Tetragonal CsScCl4 from first principles

The starting structure is that of CsGaH4 (P4_2/nmc), with Ga replaced by Sc and H replaced by Cl.

Quantum ESPRESSO relaxed the cell in PBEsol, with GBRV 1.5 ultrasoft PBEsol pseudopotentials, cutoffs of 40 Ry for the orbitals and 320 Ry for the density, and Gaussian smearing of 0.02 eV. That geometry also served for the hybrid HSE06 (VASP). A copy was also relaxed with the machine-learned potential PET-MAD-S 1.6.

Computing times, on virtual CPUs of a shared server
Method | k-points | One run
PBEsol (Quantum ESPRESSO) | 4×4×3 | 1.9 min on 6 CPUs
HSE06 (VASP) | 2×2×2 | not given
PET-MAD-S 1.6 | n/a | under 1 s on 1 CPU
One run is the wall time to compute the 12-atom cell from scratch, at fixed geometry with those k-points, plus any analysis of its bands, orbitals and charges, which differs between methods.

A machine-learned potential finds that this structure, once disturbed, distorts and gains at least 17 meV per atom.

{"space_group": "P42/nmc (No. 137, origin choice 1)", "abc_angstrom": [7.135, 7.135, 8.781], "angles": [90, 90, 90], "sites": [["Cl", "8g", 0.2609, 0, 0.158], ["Sc", "2a", 0, 0, 0], ["Cs", "2b", 0, 0, 0.5]]}

Cs has 4 Cl at 3.53 Å; Sc has 4 Cl at 2.32 Å.

Property | Method and value
Band gap (eV) | PBEsol gives 4.57, HSE06 gives 6.22
Formation energy (eV/atom) | PBEsol gives −2.097, PET-MAD-S 1.6 gives −2.339
Volume per atom (Å³) | PBEsol gives 37.25, PET-MAD-S 1.6 gives 38.43
Harmonic-mean hole mass (m_e) | PBEsol gives 2.01

In PBEsol the gap is direct; the valence edge is mainly Cl p; the conduction edge is mainly Sc d.

At 0 K, PET-MAD-S 1.6 finds it unstable, with imaginary vibration at the zone centre (down to 42i cm⁻¹).